Na5LiO6 (R32)

Na5LiO6 was derived from LiO (P-6m2) by replacing 83.3% of the Li by Na in an ordered pattern.

The geometry is from r2SCAN (our DFT code, 500 eV cutoff) under symmetry constraints. Values from the hybrid HSE06 (VASP) and PBEsol (our DFT code) follow a separate relaxation.

Computing times, on virtual CPUs of a shared AMD EPYC server
Method | k-points | One run
r2SCAN (our DFT code) | 6×6×6 | 41 s on 1 CPU
PBEsol (our DFT code) | 6×6×6 | 26 s on 1 CPU
r2SCAN+D3(BJ)-ATM (our DFT code) | 6×6×6 | 25 s on 1 CPU
HSE06 (VASP) | 3×3×3 | not given
RPA@r2SCAN (VASP) | n/a | not given
One run is the wall time to compute the 12-atom cell from scratch, at fixed geometry with those k-points, plus any analysis of its bands, orbitals and charges, which differs between methods. Semilocal runs correct the energies, forces and stresses of HSE06 (VASP) for a coarse k-mesh, and a single run's time leaves them out. The RPA's time for a cell covers about twenty starts of its program, on the primitive cell and several k-meshes, which count as one run.

A machine-learned potential finds that this structure, once disturbed, distorts and gains at least 32 meV per atom. The HSE06 k-mesh is coarse, which can put its gap about 0.05 eV off.

Band gap (eV): r2SCAN gives 2.21, HSE06 gives 3.66, PBEsol gives 1.60
Formation energy (eV/atom): r2SCAN gives −1.146, HSE06 gives −1.052, PBEsol gives −1.046
Volume per atom (Å³): r2SCAN gives 11.97, HSE06 gives 12.19, PBEsol gives 12.08
Harmonic-mean electron mass (m_e): r2SCAN gives 0.618, HSE06 gives 0.608, PBEsol gives 0.614
Harmonic-mean hole mass (m_e): r2SCAN gives 2.93, HSE06 gives 2.87, PBEsol gives 2.89

In r2SCAN the gap is indirect; the valence edge is mainly O p; the conduction edge is mainly O p and Na s. The machine-learned potential MACE-MPA-0 disagrees on the volume per atom, giving 13.24 Å³.

At 0 K, r2SCAN finds it unstable, with imaginary vibration at the zone centre (down to 151i cm⁻¹). The RPA's numerical error is about 5 meV per atom in a crystal with a clear gap and 15 in one without, or at times three times that, so it doesn't resolve smaller differences. In RPA@r2SCAN (VASP), at the r2SCAN geometry, this crystal's formation energy from the elements is −1.263 eV/atom.

The crystal is trigonal (R32). Its primitive cell in POSCAR format:
Na5LiO6
1.0
1.807 -3.1298 -4.2335
-3.614 0 -4.2335
1.807 3.1298 -4.2335
Na Li O
5 1 6
Direct
0 0.0033 0.9967
0.33 0.3333 0.3366
0.67 0.6634 0.6667
0.8314 0.1648 0.4981
0.1686 0.5019 0.8352
0.5 0.8333 0.1667
0.9356 0.6122 0.269
0.2788 0.9356 0.6023
0.6023 0.2689 0.9455
0.7212 0.3977 0.0644
0.0644 0.731 0.3878
0.3977 0.0545 0.7311